Crystal record: RuGaC (P21/m)

RuGaC was built from RuB2 (Pmmn) by making a 2 + 2 superlattice of B and C (100) planes, then replacing B by Ga.

Method
r2SCAN: meta-GGA DFT (VASP), gave the structure

Computing times, on virtual CPUs of a shared Intel Xeon server
Method | k-points | One run
r2SCAN (VASP) | 7×7×5 | not given
r2SCAN (GPAW) | 7×7×5 | 4.8 min on 8 CPUs
mBEEF (VASP) | 7×7×5 | not given
PBEsol+DMFT (w2dynamics) | 8×8×6 | not given
One run is the wall time to compute the 12-atom cell from scratch, at fixed geometry with those k-points, plus any analysis of its bands, orbitals and charges, which differs between methods. DMFT's k-points and times are for primitive cells, which can have fewer atoms, and one run covers its bands and all the iterations of its loop.

An atom moved by 1.1 Å as the cell relaxed, so its bonds may not be those that it was built with. A machine-learned potential finds that this structure, once disturbed, distorts and gains at least 146 meV per atom. The formation energy's elemental references include diamond-cubic C. The density of states is a broadened average over interpolated bands, and can be 20% or more from the value at the Fermi level itself.

Structure
The crystal is monoclinic (P21/m). Its primitive cell in POSCAR format:
RuGaC
1.0
0 -4.6977 0.3743
-4.6759 0 0
0 0.5277 -6.8907
C Ga Ru
4 4 4
Direct
0.1232 0.6526 0.8259
0.8768 0.8474 0.4241
0.1232 0.3474 0.8259
0.8768 0.1526 0.4241
0.374 0.7502 0.324
0.626 0.7498 0.926
0.374 0.2498 0.324
0.626 0.2502 0.926
0.7917 0.5 0.6007
0.8825 0.5 0.2416
0.1175 0 0.0084
0.2083 0 0.6493

Stability
In r2SCAN it is unstable against its elements.

Properties
Property | r2SCAN
Formation energy (eV/atom) | 0.450
Volume per atom (Å³) | 12.54
Density of states within 0.4 eV of E_F (states/eV per atom) | 0.42

It has no band gap in r2SCAN, and the states at the Fermi level are mainly Ru d. The machine-learned potential MACE-MPA-0 has no result, as it relaxes the crystal to another structure. Dynamical mean-field theory (PBEsol+DMFT in w2dynamics; U = 4.7 eV and J = 0.62 eV on Ru d) describes the paramagnet at 600 K. Such results depend on U and J. The paramagnet is a Fermi liquid. It has a mass enhancement of 1.1 and no large unscreened d moment.